Relaxed structures: HfWSi

In HfWSi, one Si atom in 8 was replaced by Ni, Zn or Sn. All runs used one cell of 24 atoms, in which the atoms and the lattice relaxed.

HfWSi (Pnma), relaxed in HSEsol:
{"group": "Pnma", "cell": {"a": 6.866, "b": 3.475, "c": 8.109}, "sites": [["Hf", "4c", 0.0423, 0.25, 0.1666], ["Si", "4c", 0.2437, 0.75, 0.3598], ["W", "4c", 0.133, 0.25, 0.5603]]}

Ni substituting for Si in HfWSi (Pnma), 1 in 8, relaxed in r2SCAN:
24
Lattice="0 -6.9915 0 6.8915 -3.4958 0.011 0.013 3.4958 8.1808" pbc="T T T"
W 4.359 -6.118 0.473
W 4.356 -2.622 0.51
Si 1.755 -6.118 1.143
Si 1.785 -2.622 1.172
Hf 6.57 -7.839 1.38
Hf 6.57 -4.397 1.38
Hf 3.195 -4.411 2.745
Hf 3.195 -0.833 2.745
Ni 5.209 -6.118 2.94
Si 5.214 -2.622 2.959
W 0.922 -2.622 3.618
W 0.897 0.874 3.594
W 5.993 -7.858 4.592
W 5.993 -4.377 4.592
Si 1.693 -4.375 5.232
Si 1.693 -0.869 5.232
Hf 3.761 -6.118 5.454
Hf 3.754 -2.622 5.451
Hf 0.304 -2.622 6.812
Hf 0.291 0.874 6.815
Si 5.131 -4.377 7.039
Si 5.131 -0.866 7.039
W 2.542 -4.374 7.692
W 2.542 -0.87 7.692

Ni substituting for Si in HfWSi (Pnma), 1 in 8, relaxed in PBEsol:
24
Lattice="0 -6.9548 0 6.8593 -3.4774 0.0114 0.0134 3.4774 8.144" pbc="T T T"
W 4.343 -6.085 0.483
W 4.336 -2.608 0.511
Si 1.743 -6.085 1.141
Si 1.771 -2.608 1.167
Hf 6.539 -7.8 1.371
Hf 6.539 -4.37 1.371
Hf 3.175 -4.385 2.733
Hf 3.175 -0.831 2.733
Ni 5.185 -6.085 2.928
Si 5.184 -2.608 2.942
W 0.913 -2.608 3.598
W 0.892 0.869 3.577
W 5.964 -7.819 4.572
W 5.964 -4.352 4.572
Si 1.689 -4.351 5.211
Si 1.689 -0.865 5.211
Hf 3.746 -6.085 5.427
Hf 3.739 -2.608 5.424
Hf 0.304 -2.608 6.783
Hf 0.294 0.869 6.789
Si 5.111 -4.352 7.006
Si 5.111 -0.864 7.006
W 2.533 -4.349 7.655
W 2.533 -0.867 7.655

Ni substituting for Si in HfWSi (Pnma), 1 in 8, relaxed in HSEsol:
24
Lattice="0 -6.9317 0 6.8505 -3.4659 0.0144 0.017 3.4659 8.1412" pbc="T T T"
W 4.327 -6.065 0.465
W 4.329 -2.599 0.512
Si 1.746 -6.065 1.138
Si 1.78 -2.599 1.171
Hf 6.525 -7.767 1.378
Hf 6.525 -4.364 1.378
Hf 3.183 -4.378 2.732
Hf 3.183 -0.821 2.732
Ni 5.18 -6.065 2.93
Si 5.189 -2.599 2.951
W 0.918 -2.599 3.603
W 0.892 0.866 3.576
W 5.963 -7.791 4.575
W 5.963 -4.34 4.575
Si 1.685 -4.339 5.206
Si 1.685 -0.86 5.206
Hf 3.745 -6.065 5.428
Hf 3.736 -2.599 5.425
Hf 0.307 -2.599 6.779
Hf 0.291 0.866 6.783
Si 5.101 -4.342 7.007
Si 5.101 -0.857 7.007
W 2.529 -4.337 7.655
W 2.529 -0.861 7.655

Ni substituting for Si in HfWSi (Pnma), 1 in 8, relaxed in HSE06:
24
Lattice="0 -6.9853 0 6.8898 -3.4926 0.016 0.0189 3.4926 8.1872" pbc="T T T"
W 4.348 -6.112 0.461
W 4.354 -2.619 0.513
Si 1.758 -6.112 1.145
Si 1.793 -2.619 1.179
Hf 6.563 -7.826 1.386
Hf 6.563 -4.398 1.386
Hf 3.204 -4.412 2.748
Hf 3.204 -0.827 2.748
Ni 5.212 -6.112 2.945
Si 5.224 -2.619 2.969
W 0.925 -2.619 3.627
W 0.899 0.873 3.6
W 6 -7.853 4.602
W 6 -4.372 4.602
Si 1.694 -4.373 5.237
Si 1.694 -0.866 5.237
Hf 3.766 -6.112 5.459
Hf 3.757 -2.619 5.457
Hf 0.308 -2.619 6.818
Hf 0.292 0.873 6.821
Si 5.128 -4.376 7.047
Si 5.128 -0.863 7.047
W 2.544 -4.372 7.701
W 2.544 -0.867 7.701

Zn substituting for Si in HfWSi (Pnma), 1 in 8, relaxed in r2SCAN:
24
Lattice="0 -6.9819 0 6.9186 -3.491 0.0157 0.0185 3.491 8.2042" pbc="T T T"
W 4.359 -6.109 0.467
W 4.372 -2.618 0.514
Si 1.777 -6.109 1.153
Si 1.772 -2.618 1.161
Hf 6.624 -7.853 1.367
Hf 6.624 -4.365 1.367
Hf 3.163 -4.36 2.743
Hf 3.163 -0.876 2.743
Zn 5.218 -6.109 2.959
Si 5.24 -2.618 2.975
W 0.931 -2.618 3.624
W 0.923 0.873 3.61
W 6.035 -7.876 4.633
W 6.035 -4.342 4.633
Si 1.711 -4.366 5.252
Si 1.711 -0.871 5.252
Hf 3.772 -6.109 5.495
Hf 3.775 -2.618 5.477
Hf 0.31 -2.618 6.828
Hf 0.301 0.873 6.828
Si 5.16 -4.37 7.069
Si 5.16 -0.867 7.069
W 2.554 -4.367 7.708
W 2.554 -0.869 7.708

Zn substituting for Si in HfWSi (Pnma), 1 in 8, relaxed in PBEsol:
24
Lattice="0 -6.94 0 6.8884 -3.47 0.016 0.0189 3.47 8.1705" pbc="T T T"
W 4.341 -6.072 0.472
W 4.352 -2.602 0.516
Si 1.766 -6.072 1.15
Si 1.761 -2.602 1.157
Hf 6.594 -7.806 1.361
Hf 6.594 -4.338 1.361
Hf 3.147 -4.334 2.733
Hf 3.147 -0.871 2.733
Zn 5.193 -6.072 2.946
Si 5.213 -2.602 2.96
W 0.923 -2.602 3.606
W 0.917 0.867 3.592
W 6.01 -7.828 4.616
W 6.01 -4.317 4.616
Si 1.707 -4.34 5.232
Si 1.707 -0.865 5.232
Hf 3.758 -6.072 5.47
Hf 3.76 -2.602 5.453
Hf 0.31 -2.602 6.803
Hf 0.303 0.867 6.804
Si 5.141 -4.343 7.039
Si 5.141 -0.862 7.039
W 2.546 -4.34 7.674
W 2.546 -0.865 7.674

Zn substituting for Si in HfWSi (Pnma), 1 in 8, relaxed in HSEsol:
24
Lattice="0 -6.9233 0 6.8837 -3.4616 0.0161 0.0191 3.4616 8.1599" pbc="T T T"
W 4.334 -6.058 0.463
W 4.348 -2.596 0.511
Si 1.77 -6.058 1.147
Si 1.764 -2.596 1.155
Hf 6.588 -7.787 1.358
Hf 6.588 -4.328 1.358
Hf 3.145 -4.323 2.73
Hf 3.145 -0.869 2.73
Zn 5.194 -6.058 2.943
Si 5.216 -2.596 2.961
W 0.926 -2.596 3.606
W 0.917 0.865 3.591
W 6.008 -7.809 4.61
W 6.008 -4.306 4.61
Si 1.702 -4.329 5.224
Si 1.702 -0.863 5.224
Hf 3.758 -2.596 5.448
Hf 3.755 -6.058 5.465
Hf 0.311 -2.596 6.792
Hf 0.301 0.865 6.791
Si 5.134 -4.334 7.032
Si 5.134 -0.859 7.032
W 2.543 -4.33 7.666
W 2.543 -0.862 7.666

Zn substituting for Si in HfWSi (Pnma), 1 in 8, relaxed in HSE06:
24
Lattice="0 -6.976 0 6.9238 -3.488 0.0166 0.0196 3.488 8.2059" pbc="T T T"
W 4.358 -6.104 0.46
W 4.373 -2.616 0.512
Si 1.783 -6.104 1.153
Si 1.776 -2.616 1.162
Hf 6.628 -7.848 1.365
Hf 6.628 -4.36 1.365
Hf 3.163 -4.355 2.746
Hf 3.163 -0.877 2.746
Zn 5.226 -6.104 2.96
Si 5.25 -2.616 2.979
W 0.934 -2.616 3.629
W 0.924 0.872 3.613
W 6.044 -7.871 4.636
W 6.044 -4.337 4.636
Si 1.71 -4.363 5.254
Si 1.71 -0.869 5.254
Hf 3.776 -6.104 5.497
Hf 3.779 -2.616 5.479
Hf 0.312 -2.616 6.83
Hf 0.301 0.872 6.828
Si 5.161 -4.367 7.072
Si 5.161 -0.865 7.072
W 2.557 -4.364 7.711
W 2.557 -0.868 7.711

Sn substituting for Si in HfWSi (Pnma), 1 in 8, relaxed in r2SCAN:
24
Lattice="0 -7.0576 0 6.9591 -3.5288 0.0135 0.016 3.5288 8.2272" pbc="T T T"
W 4.363 -6.175 0.418
W 4.397 -2.647 0.5
Si 1.747 -2.647 1.137
Si 1.809 -6.175 1.16
Hf 6.706 -7.987 1.331
Hf 6.706 -4.364 1.331
Hf 3.107 -4.346 2.742
Hf 3.107 -0.947 2.742
Sn 5.222 -6.175 2.976
Si 5.271 -2.647 2.97
W 0.974 -2.647 3.644
W 0.951 0.882 3.623
W 6.091 -8.026 4.679
W 6.091 -4.325 4.679
Si 1.724 -4.413 5.282
Si 1.724 -0.88 5.282
Hf 3.797 -2.647 5.502
Hf 3.764 -6.175 5.556
Hf 0.317 -2.647 6.841
Hf 0.298 0.882 6.857
Si 5.198 -4.421 7.087
Si 5.198 -0.872 7.087
W 2.57 -4.416 7.733
W 2.57 -0.877 7.733

Sn substituting for Si in HfWSi (Pnma), 1 in 8, relaxed in PBEsol:
24
Lattice="0 -7.0036 0 6.9352 -3.5018 0.0138 0.0164 3.5018 8.198" pbc="T T T"
W 4.346 -6.128 0.42
W 4.379 -2.626 0.503
Si 1.738 -2.626 1.135
Si 1.802 -6.128 1.158
Hf 6.682 -7.926 1.324
Hf 6.682 -4.33 1.324
Hf 3.095 -4.313 2.734
Hf 3.095 -0.939 2.734
Sn 5.203 -6.128 2.964
Si 5.25 -2.626 2.956
W 0.968 -2.626 3.628
W 0.946 0.875 3.606
W 6.074 -7.964 4.666
W 6.074 -4.292 4.666
Si 1.72 -4.379 5.266
Si 1.72 -0.873 5.266
Hf 3.753 -6.128 5.533
Hf 3.783 -2.626 5.481
Hf 0.317 -2.626 6.819
Hf 0.298 0.875 6.837
Si 5.183 -4.388 7.06
Si 5.183 -0.865 7.06
W 2.563 -4.383 7.702
W 2.563 -0.87 7.702

Sn substituting for Si in HfWSi (Pnma), 1 in 8, relaxed in HSEsol:
24
Lattice="0 -6.9951 0 6.9217 -3.4975 0.0126 0.0149 3.4975 8.1776" pbc="T T T"
W 4.34 -6.121 0.417
W 4.372 -2.623 0.497
Si 1.74 -2.623 1.131
Si 1.798 -6.121 1.153
Hf 6.666 -7.914 1.323
Hf 6.666 -4.327 1.323
Hf 3.09 -4.311 2.727
Hf 3.09 -0.935 2.727
Sn 5.195 -6.121 2.956
Si 5.242 -2.623 2.953
W 0.966 -2.623 3.621
W 0.942 0.874 3.601
W 6.057 -7.95 4.649
W 6.057 -4.291 4.649
Si 1.713 -4.374 5.249
Si 1.713 -0.873 5.249
Hf 3.748 -6.121 5.517
Hf 3.78 -2.623 5.468
Hf 0.318 -2.623 6.8
Hf 0.297 0.874 6.816
Si 5.169 -4.382 7.044
Si 5.169 -0.864 7.044
W 2.556 -4.376 7.686
W 2.556 -0.87 7.686

Sn substituting for Si in HfWSi (Pnma), 1 in 8, relaxed in HSE06:
24
Lattice="0 -7.0551 0 6.958 -3.5275 0.0125 0.0148 3.5275 8.2203" pbc="T T T"
W 4.362 -6.173 0.415
W 4.396 -2.646 0.496
Si 1.751 -2.646 1.137
Si 1.81 -6.173 1.159
Hf 6.702 -7.983 1.329
Hf 6.702 -4.363 1.329
Hf 3.107 -4.347 2.741
Hf 3.107 -0.944 2.741
Sn 5.224 -6.173 2.971
Si 5.272 -2.646 2.968
W 0.973 -2.646 3.643
W 0.948 0.882 3.623
W 6.087 -8.02 4.671
W 6.087 -4.326 4.671
Si 1.72 -4.411 5.277
Si 1.72 -0.88 5.277
Hf 3.765 -6.173 5.547
Hf 3.799 -2.646 5.496
Hf 0.318 -2.646 6.835
Hf 0.297 0.882 6.851
Si 5.194 -4.419 7.08
Si 5.194 -0.872 7.08
W 2.569 -4.414 7.729
W 2.569 -0.877 7.729
